Relaxed structures: CdS

One point defect at a time was put into CdS: S vacancy; Cd vacancy. The perfect cell has 36 atoms. Its lattice was held, and the atoms relaxed.

A neutral S vacancy in CdS (P63mc), 36-atom cell, relaxed in PBEsol (VASP):
35
Lattice="6.721 -3.5764 6.1946 -6.721 -7.1529 0 6.721 -3.5764 -6.1946" pbc="T T T"
S -0.831 -9.451 -4.136
Cd 3.956 -9.332 -4.136
S 2.481 -4.752 -4.136
Cd 6.817 -4.65 -4.136
Cd 6.436 -8.448 -2.558
S 5.851 -5.95 -2.156
S -4.201 -8.349 -2.055
Cd 0.079 -8.291 -2.08
S 2.624 -8.339 -2.125
Cd 9.992 -5.97 -2.139
Cd 3.293 -5.891 -2.017
S -0.771 -5.907 -1.916
S 5.95 -9.483 -0.161
S -0.871 -9.584 -0.07
Cd 3.425 -9.557 -0.055
Cd 10.014 -9.468 -0.06
Cd 6.709 -4.858 -0.062
S 2.52 -11.925 -0.022
Cd 6.8 -11.867 0.003
S -4.097 -4.762 0.047
S 2.324 -4.755 0.057
S -0.87 -2.374 0.079
Cd 3.271 -2.393 0.062
Cd -0.285 -4.872 0.481
Cd 0.149 -8.864 2.059
S 2.581 -8.376 2.059
Cd 6.667 -8.372 2.059
S -4.048 -8.116 2.059
S 5.849 -5.964 2.059
Cd 10.072 -5.958 2.059
Cd 3.324 -5.916 2.059
S 2.324 -4.755 4.061
S -0.871 -9.584 4.187
Cd 3.425 -9.557 4.172
Cd 6.709 -4.858 4.179
